Relaxed structures: HfZr2Nb2N5

Biaxial strain was applied to HfZr2Nb2N5 in the (0001) plane. Positive strain is tensile. The atoms and the rest of the lattice relaxed, so that the only stress is the imposed one.

HfZr2Nb2N5 (R3m), -1.6% biaxial strain in the (0001) plane, relaxed in r2SCAN (doubtful: the k-mesh, or the interpolation on it, may be too coarse):
{"group": "R3m", "cell": {"a": 3.135, "c": 39.551}, "sites": [["Hf", "3a", 0, 0, 0.299], ["N", "3a", 0, 0, 0.2002], ["N", "3a", 0, 0, 0.4013], ["N", "3a", 0, 0, 0.6003], ["N", "3a", 0, 0, 0.7998], ["N", "3a", 0, 0, 0.9985], ["Nb", "3a", 0, 0, 0.1004], ["Nb", "3a", 0, 0, 0.8998], ["Zr", "3a", 0, 0, 0.5], ["Zr", "3a", 0, 0, 0.7007]]}

HfZr2Nb2N5 (R3m), -1.6% biaxial strain in the (0001) plane, relaxed in PBE (doubtful: the k-mesh, or the interpolation on it, may be too coarse):
{"group": "R3m", "cell": {"a": 3.143, "c": 39.653}, "sites": [["Hf", "3a", 0, 0, 0.299], ["N", "3a", 0, 0, 0.2004], ["N", "3a", 0, 0, 0.4014], ["N", "3a", 0, 0, 0.5999], ["N", "3a", 0, 0, 0.7997], ["N", "3a", 0, 0, 0.9987], ["Nb", "3a", 0, 0, 0.1004], ["Nb", "3a", 0, 0, 0.8997], ["Zr", "3a", 0, 0, 0.5], ["Zr", "3a", 0, 0, 0.7008]]}

HfZr2Nb2N5 (R3m), -0.8% biaxial strain in the (0001) plane, relaxed in r2SCAN (doubtful: the k-mesh, or the interpolation on it, may be too coarse):
{"group": "R3m", "cell": {"a": 3.161, "c": 39.255}, "sites": [["Hf", "3a", 0, 0, 0.2989], ["N", "3a", 0, 0, 0.2003], ["N", "3a", 0, 0, 0.4012], ["N", "3a", 0, 0, 0.6003], ["N", "3a", 0, 0, 0.7998], ["N", "3a", 0, 0, 0.9985], ["Nb", "3a", 0, 0, 0.1003], ["Nb", "3a", 0, 0, 0.8998], ["Zr", "3a", 0, 0, 0.5001], ["Zr", "3a", 0, 0, 0.7009]]}

HfZr2Nb2N5 (R3m), -0.8% biaxial strain in the (0001) plane, relaxed in PBE (doubtful: the k-mesh, or the interpolation on it, may be too coarse):
{"group": "R3m", "cell": {"a": 3.168, "c": 39.356}, "sites": [["Hf", "3a", 0, 0, 0.2989], ["N", "3a", 0, 0, 0.2004], ["N", "3a", 0, 0, 0.4014], ["N", "3a", 0, 0, 0.5999], ["N", "3a", 0, 0, 0.7997], ["N", "3a", 0, 0, 0.9988], ["Nb", "3a", 0, 0, 0.1003], ["Nb", "3a", 0, 0, 0.8997], ["Zr", "3a", 0, 0, 0.5001], ["Zr", "3a", 0, 0, 0.7009]]}

HfZr2Nb2N5 (R3m), +0.8% biaxial strain in the (0001) plane, relaxed in r2SCAN (doubtful: the k-mesh, or the interpolation on it, may be too coarse):
{"group": "R3m", "cell": {"a": 3.212, "c": 38.642}, "sites": [["Hf", "3a", 0, 0, 0.2984], ["N", "3a", 0, 0, 0.2003], ["N", "3a", 0, 0, 0.4011], ["N", "3a", 0, 0, 0.6003], ["N", "3a", 0, 0, 0.7998], ["N", "3a", 0, 0, 0.9986], ["Nb", "3a", 0, 0, 0.1], ["Nb", "3a", 0, 0, 0.8998], ["Zr", "3a", 0, 0, 0.5002], ["Zr", "3a", 0, 0, 0.7014]]}

HfZr2Nb2N5 (R3m), +0.8% biaxial strain in the (0001) plane, relaxed in PBE (doubtful: the k-mesh, or the interpolation on it, may be too coarse):
{"group": "R3m", "cell": {"a": 3.219, "c": 38.756}, "sites": [["Hf", "3a", 0, 0, 0.7014], ["N", "3a", 0, 0, 0.0012], ["N", "3a", 0, 0, 0.2003], ["N", "3a", 0, 0, 0.4001], ["N", "3a", 0, 0, 0.5987], ["N", "3a", 0, 0, 0.7996], ["Nb", "3a", 0, 0, 0.1003], ["Nb", "3a", 0, 0, 0.8999], ["Zr", "3a", 0, 0, 0.2987], ["Zr", "3a", 0, 0, 0.4998]]}

HfZr2Nb2N5 (R3m), +1.6% biaxial strain in the (0001) plane, relaxed in r2SCAN:
{"group": "R3m", "cell": {"a": 3.237, "c": 38.33}, "sites": [["Hf", "3a", 0, 0, 0.2982], ["N", "3a", 0, 0, 0.2002], ["N", "3a", 0, 0, 0.401], ["N", "3a", 0, 0, 0.6003], ["N", "3a", 0, 0, 0.7999], ["N", "3a", 0, 0, 0.9987], ["Nb", "3a", 0, 0, 0.0998], ["Nb", "3a", 0, 0, 0.8998], ["Zr", "3a", 0, 0, 0.5003], ["Zr", "3a", 0, 0, 0.7018]]}

HfZr2Nb2N5 (R3m), +1.6% biaxial strain in the (0001) plane, relaxed in PBE:
{"group": "R3m", "cell": {"a": 3.245, "c": 38.446}, "sites": [["Hf", "3a", 0, 0, 0.2984], ["N", "3a", 0, 0, 0.2004], ["N", "3a", 0, 0, 0.4013], ["N", "3a", 0, 0, 0.5999], ["N", "3a", 0, 0, 0.7997], ["N", "3a", 0, 0, 0.9989], ["Nb", "3a", 0, 0, 0.1], ["Nb", "3a", 0, 0, 0.8997], ["Zr", "3a", 0, 0, 0.5002], ["Zr", "3a", 0, 0, 0.7016]]}

HfZr2Nb2N5 (R3m), +1.6% biaxial strain in the (0001) plane, other dimensions held, relaxed in r2SCAN:
{"group": "R3m", "cell": {"a": 3.237, "c": 38.956}, "sites": [["Hf", "3a", 0, 0, 0.2983], ["N", "3a", 0, 0, 0.2002], ["N", "3a", 0, 0, 0.401], ["N", "3a", 0, 0, 0.6004], ["N", "3a", 0, 0, 0.7999], ["N", "3a", 0, 0, 0.9986], ["Nb", "3a", 0, 0, 0.0999], ["Nb", "3a", 0, 0, 0.8998], ["Zr", "3a", 0, 0, 0.5003], ["Zr", "3a", 0, 0, 0.7016]]}

HfZr2Nb2N5 (R3m), +1.6% biaxial strain in the (0001) plane, other dimensions held, relaxed in PBE:
{"group": "R3m", "cell": {"a": 3.245, "c": 39.057}, "sites": [["Hf", "3a", 0, 0, 0.2985], ["N", "3a", 0, 0, 0.2004], ["N", "3a", 0, 0, 0.4013], ["N", "3a", 0, 0, 0.6], ["N", "3a", 0, 0, 0.7997], ["N", "3a", 0, 0, 0.9988], ["Nb", "3a", 0, 0, 0.1001], ["Nb", "3a", 0, 0, 0.8997], ["Zr", "3a", 0, 0, 0.5002], ["Zr", "3a", 0, 0, 0.7014]]}
